Crystal record: Sc4S (Cmce)

This crystal was built from Sc4O (Cmce) by replacing O by S.

r2SCAN: meta-GGA DFT (VASP), gave the structure
PBEsol: plane-wave DFT (VASP), relaxed for itself
SevenNet-0: machine-learned potential, relaxed for itself
TM: meta-GGA DFT (VASP), relaxed for itself

Computing times, on virtual CPUs of a shared Intel Xeon server
Method | k-points | One run
r2SCAN (VASP) | 6×6×6 | 3.4 min on 6 CPUs
PBEsol (VASP) | 6×6×6 | 4.2 min on 2 CPUs
TM (VASP) | 6×6×6 | 4.2 min on 16 CPUs
SevenNet-0 | n/a | under 1 s on 1 CPU
One run is the wall time to compute the 10-atom cell from scratch, at fixed geometry with those k-points, plus any analysis of its bands, orbitals and charges, which differs between methods.

The formation energy's elemental references include the S8 molecule. TM is Tao and Mo's meta-GGA, which comes from an expansion of the density matrix. The density of states is a broadened average over interpolated bands, and can be 20% or more from the value at the Fermi level itself.

data_Sc4S
_symmetry_space_group_name_H-M 'Cmce'
_symmetry_Int_Tables_number 64
_cell_length_a 6.891
_cell_length_b 12.188
_cell_length_c 5.537
_cell_angle_alpha 90
_cell_angle_beta 90
_cell_angle_gamma 90
loop_
_atom_site_label
_atom_site_fract_x
_atom_site_fract_y
_atom_site_fract_z
S1 0 0 0
Sc1 0.25 0.4046 0.25
Sc2 0 0.175 0.2437

At 0 K, SevenNet-0 finds no imaginary vibration in a supercell of 80 atoms.

Property | r2SCAN | PBEsol | SevenNet-0 | TM
Formation energy (eV/atom) | −0.759 | −0.706 | −0.761 | −0.700
Volume per atom (Å³) | 23.25 | 22.24 | 22.74 | 22.75
Bulk modulus (GPa) | n/a | n/a | 73 | n/a
Density of states at E_F (states/eV per atom) | 1.17 | 1.40 | n/a | 1.35

It has no band gap in r2SCAN, and the states at the Fermi level are mainly Sc d.